Computed properties of Cd2HgZnTe4 (P3m1)

Cd2HgZnTe4 was derived from Cd2HgZnSe4 (P3m1; itself made from CdSe by substitution) by replacing Se by Te.

r2SCAN: meta-GGA DFT (VASP), gave the structure
PBE0@PBE: hybrid DFT (GPAW), at the r2SCAN geometry
PBE: plane-wave DFT (VASP), relaxed for itself
SevenNet-0: machine-learned potential, relaxed for itself

Computing times, on virtual CPUs of a shared server
Method | k-points | One run
r2SCAN (VASP) | 6×6×2 | not given
r2SCAN (GPAW) | 6×6×2 | 9.9 min on 6 CPUs
PBE (VASP) | 6×6×2 | not given
r2SCAN+rVV10 (VASP) | 6×6×2 | not given
PBE0@PBE (GPAW) | 3×3×1 | 59 s on 2 CPUs
SevenNet-0 | n/a | under 1 s on 1 CPU
One run is the wall time to compute the 8-atom cell from scratch, at fixed geometry with those k-points, plus any analysis of its bands, orbitals and charges, which differs between methods.

Spin-orbit coupling is left out of the properties listed below, though the crystal holds Hg and Te.

Property | Method and value
Band gap (eV) | r2SCAN gives 0.66, PBE0@PBE gives 1.72, PBE gives 0.16
Formation energy (eV/atom) | r2SCAN gives −0.449, PBE gives −0.363, SevenNet-0 gives −0.402
Volume per atom (Å³) | r2SCAN gives 33.64, PBE gives 34.71, SevenNet-0 gives 34.75
Bulk modulus (GPa) | PBE gives 36, SevenNet-0 gives 35
Harmonic-mean electron mass (m_e) | r2SCAN gives 0.064
Harmonic-mean hole mass (m_e) | r2SCAN gives 0.16
Shear modulus (GPa) | PBE gives 14, SevenNet-0 gives 10
Debye temperature from elasticity (K) | PBE gives 157, SevenNet-0 gives 135

In r2SCAN the gap is direct; the valence edge is mainly Te p; the conduction edge is mainly Te s and Hg s.

At 0 K, PBE finds no imaginary vibration at the zone centre.

The crystal is trigonal (P3m1). Its primitive cell in POSCAR format:
Cd2HgZnTe4
1.0
2.2739 -3.9386 0
-4.5479 0 0
0 0 -15.0246
Zn Te Cd Hg
1 4 2 1
Direct
0 0 0.7506
0 0 0.5735
0.6667 0.3333 0.802
0 0 0.0605
0.6667 0.3333 0.317
0.6667 0.3333 0.5052
0 0 0.2489
0.6667 0.3333 0.9906

Zn has 4 Te at 2.66 to 2.74 Å; Cd has 4 Te at 2.82 to 2.83 Å; Hg has 4 Te at 2.83 Å.